Relaxed structures: Hf5NbC3

In Hf5NbC3, every Hf atom was replaced by Ti, V or Ta. Each began in the structure of Hf5NbC3, and the atoms and the lattice relaxed within its symmetry.

Hf5NbC3 (P31m), relaxed in r2SCAN (our DFT code):
{"group": "P31m", "cell": {"a": 5.631, "c": 5.241}, "sites": [["C", "3c", 0, 0.3299, 0.0024], ["Hf", "2b", "1/3", "2/3", 0.2418], ["Hf", "3c", 0, 0.6698, 0.7579], ["Nb", "1a", 0, 0, 0.2357]]}

Hf5NbC3 (P31m), relaxed in optB86b-vdW (VASP):
{"group": "P31m", "cell": {"a": 5.602, "c": 5.226}, "sites": [["C", "3c", 0, 0.3312, 0.0016], ["Hf", "2b", "1/3", "2/3", 0.2442], ["Hf", "3c", 0, 0.6702, 0.7554], ["Nb", "1a", 0, 0, 0.2407]]}

Hf5NbC3 (P31m), relaxed in r2SCAN+D3(BJ)+SOC (our DFT code):
{"group": "P31m", "cell": {"a": 5.603, "c": 5.213}, "sites": [["C", "3c", 0, 0.33, 0.0022], ["Hf", "2b", "1/3", "2/3", 0.243], ["Hf", "3c", 0, 0.6699, 0.7564], ["Nb", "1a", 0, 0, 0.2381]]}

Hf5NbC3 (P31m), relaxed in SCAN+rVV10 (VASP):
{"group": "P31m", "cell": {"a": 5.583, "c": 5.201}, "sites": [["C", "3c", 0, 0.6692, 0.9982], ["Hf", "2b", "1/3", "2/3", 0.7579], ["Hf", "3c", 0, 0.3297, 0.2427], ["Nb", "1a", 0, 0, 0.7618]]}

Ti5NbC3 (P31m), relaxed in PBEsol (our DFT code):
{"group": "P31m", "cell": {"a": 5.259, "c": 4.882}, "sites": [["C", "3c", 0, 0.3333, 0.9976], ["Nb", "1a", 0, 0, 0.2551], ["Ti", "2b", "1/3", "2/3", 0.2364], ["Ti", "3c", 0, 0.6681, 0.7597]]}

Ti5NbC3 (P31m), relaxed in r2SCAN+D3(BJ)+SOC (our DFT code):
{"group": "P31m", "cell": {"a": 5.278, "c": 4.887}, "sites": [["C", "3c", 0, 0.3332, 0.9975], ["Nb", "1a", 0, 0, 0.2572], ["Ti", "2b", "1/3", "2/3", 0.237], ["Ti", "3c", 0, 0.6688, 0.7587]]}

Ti5NbC3 (P31m), relaxed in SCAN+rVV10 (VASP):
{"group": "P31m", "cell": {"a": 5.293, "c": 4.897}, "sites": [["C", "3c", 0, 0.6672, 0.0025], ["Nb", "1a", 0, 0, 0.7444], ["Ti", "2b", "1/3", "2/3", 0.7635], ["Ti", "3c", 0, 0.3317, 0.2404]]}

Ti5NbC3 (P31m), relaxed in HSE06 (our DFT code):
{"group": "P31m", "cell": {"a": 5.277, "c": 4.91}, "sites": [["C", "3c", 0, 0.3336, 0.9971], ["Nb", "1a", 0, 0, 0.2568], ["Ti", "2b", "1/3", "2/3", 0.2328], ["Ti", "3c", 0, 0.6712, 0.7621]]}

NbV5C3 (P31m), relaxed in PBEsol (our DFT code):
{"group": "P31m", "cell": {"a": 5.035, "c": 4.573}, "sites": [["C", "3c", 0, 0.3374, 0.9942], ["Nb", "1a", 0, 0, 0.2706], ["V", "2b", "1/3", "2/3", 0.2469], ["V", "3c", 0, 0.6626, 0.751]]}

NbV5C3 (P31m), relaxed in r2SCAN+D3(BJ)+SOC (our DFT code):
{"group": "P31m", "cell": {"a": 5.042, "c": 4.577}, "sites": [["C", "3c", 0, 0.3378, 0.994], ["Nb", "1a", 0, 0, 0.2715], ["V", "2b", "1/3", "2/3", 0.249], ["V", "3c", 0, 0.6627, 0.7495]]}

NbV5C3 (P31m), relaxed in SCAN+rVV10 (VASP):
{"group": "P31m", "cell": {"a": 5.054, "c": 4.574}, "sites": [["C", "3c", 0, 0.3381, 0.9942], ["Nb", "1a", 0, 0, 0.2709], ["V", "2b", "1/3", "2/3", 0.2498], ["V", "3c", 0, 0.6636, 0.749]]}

NbV5C3 (P31m), relaxed in HSE06 (our DFT code):
{"group": "P31m", "cell": {"a": 5.026, "c": 4.568}, "sites": [["C", "3c", 0, 0.3387, 0.9936], ["Nb", "1a", 0, 0, 0.2708], ["V", "2b", "1/3", "2/3", 0.2485], ["V", "3c", 0, 0.663, 0.7505]]}

Ta5NbC3 (P31m), relaxed in PBEsol (our DFT code):
{"group": "P31m", "cell": {"a": 5.365, "c": 4.926}, "sites": [["C", "3c", 0, 0.3349, 0.9996], ["Nb", "1a", 0, 0, 0.2519], ["Ta", "2b", "1/3", "2/3", 0.2533], ["Ta", "3c", 0, 0.6671, 0.7476]]}

Ta5NbC3 (P31m), relaxed in optB86b-vdW (VASP):
{"group": "P31m", "cell": {"a": 5.397, "c": 4.949}, "sites": [["C", "3c", 0, 0.3357, 0.9991], ["Nb", "1a", 0, 0, 0.2544], ["Ta", "2b", "1/3", "2/3", 0.2545], ["Ta", "3c", 0, 0.6673, 0.7464]]}

Ta5NbC3 (P31m), relaxed in r2SCAN+D3(BJ)+SOC (our DFT code):
{"group": "P31m", "cell": {"a": 5.372, "c": 4.93}, "sites": [["C", "3c", 0, 0.335, 0.9993], ["Nb", "1a", 0, 0, 0.2536], ["Ta", "2b", "1/3", "2/3", 0.254], ["Ta", "3c", 0, 0.667, 0.7468]]}

Ta5NbC3 (P31m), relaxed in SCAN+rVV10 (VASP):
{"group": "P31m", "cell": {"a": 5.366, "c": 4.915}, "sites": [["C", "3c", 0, 0.3353, 0.9991], ["Nb", "1a", 0, 0, 0.2539], ["Ta", "2b", "1/3", "2/3", 0.2547], ["Ta", "3c", 0, 0.667, 0.7465]]}

Ta5NbC3 (P31m), relaxed in HSE06 (our DFT code):
{"group": "P31m", "cell": {"a": 5.38, "c": 4.94}, "sites": [["C", "3c", 0, 0.3347, 0.9996], ["Nb", "1a", 0, 0, 0.2513], ["Ta", "2b", "1/3", "2/3", 0.253], ["Ta", "3c", 0, 0.667, 0.7479]]}

Ta5NbC3 (P31m), held on the lattice of Hf5NbC3, relaxed in r2SCAN (our DFT code):
{"group": "P31m", "cell": {"a": 5.631, "c": 5.241}, "sites": [["C", "3c", 0, 0.6641, 0.0012], ["Nb", "1a", 0, 0, 0.7567], ["Ta", "2b", "1/3", "2/3", 0.7569], ["Ta", "3c", 0, 0.333, 0.2419]]}

Ta5NbC3 (P31m), held on the lattice of Hf5NbC3, relaxed in PBEsol (our DFT code):
{"group": "P31m", "cell": {"a": 5.575, "c": 5.21}, "sites": [["C", "3c", 0, 0.3354, 0.9992], ["Nb", "1a", 0, 0, 0.2415], ["Ta", "2b", "1/3", "2/3", 0.2427], ["Ta", "3c", 0, 0.667, 0.7585]]}

Ta5NbC3 (P31m), held on the lattice of Hf5NbC3, relaxed in r2SCAN+D3(BJ)+SOC (our DFT code):
{"group": "P31m", "cell": {"a": 5.602, "c": 5.214}, "sites": [["C", "3c", 0, 0.6644, 0.0011], ["Nb", "1a", 0, 0, 0.7556], ["Ta", "2b", "1/3", "2/3", 0.756], ["Ta", "3c", 0, 0.333, 0.243]]}

Ta5NbC3 (P31m), held on the lattice of Hf5NbC3, relaxed in SCAN+rVV10 (VASP):
{"group": "P31m", "cell": {"a": 5.582, "c": 5.202}, "sites": [["C", "3c", 0, 0.664, 0.0014], ["Nb", "1a", 0, 0, 0.7548], ["Ta", "2b", "1/3", "2/3", 0.7559], ["Ta", "3c", 0, 0.3329, 0.243]]}

Ta5NbC3 (P31m), held on the lattice of Hf5NbC3, relaxed in HSE06 (our DFT code):
{"group": "P31m", "cell": {"a": 5.644, "c": 5.25}, "sites": [["C", "3c", 0, 0.3354, 0.9991], ["Nb", "1a", 0, 0, 0.2394], ["Ta", "2b", "1/3", "2/3", 0.241], ["Ta", "3c", 0, 0.6669, 0.7604]]}
